Relaxed structures: Sc3AlN4

In Sc3AlN4, one Al atom in 4 was replaced by Si, Cd or Sn. All runs used one cell of 32 atoms, in which the atoms and the lattice relaxed.

Si substituting for Al in Sc3AlN4 (R-3m), 1 in 4, relaxed in r2SCAN (VASP):
{"group": "R-3m", "cell": {"a": 6.197, "c": 30.453}, "sites": [["Al", "9e", 0, 0.5, 0], ["N", "6c", 0, 0, 0.1233], ["N", "6c", 0, 0, 0.3696], ["N", "18h", 0.0014, 0.5007, 0.8772], ["N", "18h", 0.011, 0.5055, 0.6313], ["Sc", "3b", 0, 0, 0.5], ["Sc", "6c", 0, 0, 0.2525], ["Sc", "9d", 0, 0.5, 0.5], ["Sc", "18h", 0.0007, 0.5003, 0.2525], ["Si", "3a", 0, 0, 0]]}

Si substituting for Al in Sc3AlN4 (R-3m), 1 in 4, relaxed in PBE (Quantum ESPRESSO):
{"group": "R-3m", "cell": {"a": 6.213, "c": 30.495}, "sites": [["Al", "9e", 0, 0.5, 0], ["N", "6c", 0, 0, 0.1234], ["N", "6c", 0, 0, 0.3699], ["N", "18h", 0.0014, 0.5007, 0.8771], ["N", "18h", 0.0115, 0.5057, 0.6311], ["Sc", "3b", 0, 0, 0.5], ["Sc", "6c", 0, 0, 0.2523], ["Sc", "9d", 0, 0.5, 0.5], ["Sc", "18h", 0.0007, 0.5004, 0.2523], ["Si", "3a", 0, 0, 0]]}

Cd substituting for Al in Sc3AlN4 (R-3m), 1 in 4, spin-polarized, relaxed in r2SCAN (VASP):
{"group": "R-3m", "cell": {"a": 6.31, "c": 30.558}, "sites": [["Al", "9e", 0, 0.5, 0], ["Cd", "3a", 0, 0, 0], ["N", "6c", 0, 0, 0.1231], ["N", "6c", 0, 0, 0.3709], ["N", "18h", 0.0019, 0.5009, 0.1243], ["N", "18h", 0.0226, 0.5113, 0.3726], ["Sc", "3b", 0, 0, 0.5], ["Sc", "6c", 0, 0, 0.2512], ["Sc", "9d", 0, 0.5, 0.5], ["Sc", "18h", 0.0003, 0.5001, 0.2531]]}

Cd substituting for Al in Sc3AlN4 (R-3m), 1 in 4, spin-polarized, relaxed in PBE (Quantum ESPRESSO):
{"group": "R-3m", "cell": {"a": 6.326, "c": 30.607}, "sites": [["Al", "9e", 0, 0.5, 0], ["Cd", "3a", 0, 0, 0], ["N", "6c", 0, 0, 0.1232], ["N", "6c", 0, 0, 0.3711], ["N", "18h", 0.002, 0.501, 0.1244], ["N", "18h", 0.0223, 0.5112, 0.3731], ["Sc", "3b", 0, 0, 0.5], ["Sc", "6c", 0, 0, 0.2512], ["Sc", "9d", 0, 0.5, 0.5], ["Sc", "18h", 0.0001, 0.5, 0.7469]]}

Sn substituting for Al in Sc3AlN4 (R-3m), 1 in 4, relaxed in r2SCAN (VASP):
{"group": "R-3m", "cell": {"a": 6.269, "c": 30.707}, "sites": [["Al", "9e", 0, 0.5, 0], ["N", "6c", 0, 0, 0.1232], ["N", "6c", 0, 0, 0.3705], ["N", "18h", 0.0007, 0.5003, 0.1236], ["N", "18h", 0.0102, 0.5051, 0.3709], ["Sc", "3b", 0, 0, 0.5], ["Sc", "6c", 0, 0, 0.2514], ["Sc", "9d", 0, 0.5, 0.5], ["Sc", "18h", 0.0037, 0.5018, 0.2513], ["Sn", "3a", 0, 0, 0]]}

Sn substituting for Al in Sc3AlN4 (R-3m), 1 in 4, relaxed in PBE (Quantum ESPRESSO):
{"group": "R-3m", "cell": {"a": 6.287, "c": 30.758}, "sites": [["Al", "9e", 0, 0.5, 0], ["N", "6c", 0, 0, 0.1233], ["N", "6c", 0, 0, 0.3709], ["N", "18h", 0.0007, 0.5004, 0.1237], ["N", "18h", 0.0109, 0.5054, 0.3712], ["Sc", "3b", 0, 0, 0.5], ["Sc", "6c", 0, 0, 0.2512], ["Sc", "9d", 0, 0.5, 0.5], ["Sc", "18h", 0.0037, 0.5019, 0.2511], ["Sn", "3a", 0, 0, 0]]}
